Computed properties of Na3MnCl5 (I4/mcm)

Na3MnCl5 was built from Cs3MnCl5 (I4/mcm) by replacing Cs by Na.

r2SCAN: meta-GGA DFT, gave the structure
HSE06: hybrid DFT, relaxed for itself
PBEsol: plane-wave DFT, relaxed for itself

Computing times, on virtual CPUs of a shared AMD EPYC server
Method | k-points | One run
r2SCAN | 4×4×4 | 64 s on 2 CPUs
PBEsol | 4×4×4 | 77 s on 1 CPU
r2SCAN+rVV10 | 4×4×4 | 34 s on 4 CPUs
HSE06 | 2×2×2 | 58 s on 2 CPUs
HISS | 2×2×2 | 72 s on 2 CPUs
PBEsol+DMFT (w2dynamics) | 6×6×6 | not given
One run is the wall time to compute the 18-atom cell from scratch, at fixed geometry with those k-points, plus any analysis of its bands, orbitals and charges, which differs between methods. Semilocal runs correct the energies, forces and stresses of HSE06 and HISS for a coarse k-mesh, and a single run's time leaves them out. DMFT's k-points and times are for primitive cells, which can have fewer atoms, and one run covers its bands and all the iterations of its loop.

A machine-learned potential finds that this structure, once disturbed, distorts and gains at least 50 meV per atom. The formation energy's elemental references include antiferromagnetic fcc Mn. The HSE06 k-mesh is coarse, which can put its gap about 0.05 eV off. Bulk Na3MnCl5 was computed with parallel spins. At its relaxed geometry under PBEsol, one antiparallel start ends within 15 meV per magnetic atom, so the true order is left open.

The crystal is tetragonal (I4/mcm). Its primitive cell in fractional coordinates:
a, b, c = 9.108, 9.108, 9.108 Å; α, β, γ = 130.5°, 130.5°, 72.61°
Cl 0 0 0
Cl 0.5 0.5 0
Cl 0.0178 0.5178 0.8316
Cl 0.9822 0.4822 0.1684
Cl 0.5178 0.6862 0.5
Cl 0.4822 0.3138 0.5
Cl 0.6862 0.1862 0.1684
Cl 0.3138 0.8138 0.8316
Cl 0.1862 0.0178 0.5
Cl 0.8138 0.9822 0.5
Mn 0.75 0.25 0.5
Mn 0.25 0.75 0.5
Na 0.25 0.25 0
Na 0.75 0.75 0
Na 0.6772 0.1772 0.8545
Na 0.3228 0.8228 0.1455
Na 0.1772 0.3228 0.5
Na 0.8228 0.6772 0.5

Method | Band gap (eV) | Formation energy (eV/atom) | Spin moment per atom (μB) | Volume per atom (Å³)
r2SCAN | 3.70 | −1.822 | 0.56 | 23.72
HSE06 | 4.82 | −1.719 | 0.56 | 24.88
PBEsol | 2.34 | −1.491 | 0.56 | 23.06

In r2SCAN the valence edge is mainly Cl p and Mn d; the conduction edge is mainly Mn d. Dynamical mean-field theory (PBEsol+DMFT in w2dynamics; U = 6.8 eV and J = 0.76 eV on Mn d; a static U of 4 eV on Cl p) describes the paramagnet at 600 K. Such results depend on U and J, and a gap is typically 0.6 eV off. The paramagnet is an insulator, whose gap is set by a wide band with few states. It has a gap of about 4.9 eV and unscreened d moments of up to 4.8 μB.

At 0 K, r2SCAN finds it unstable against strain.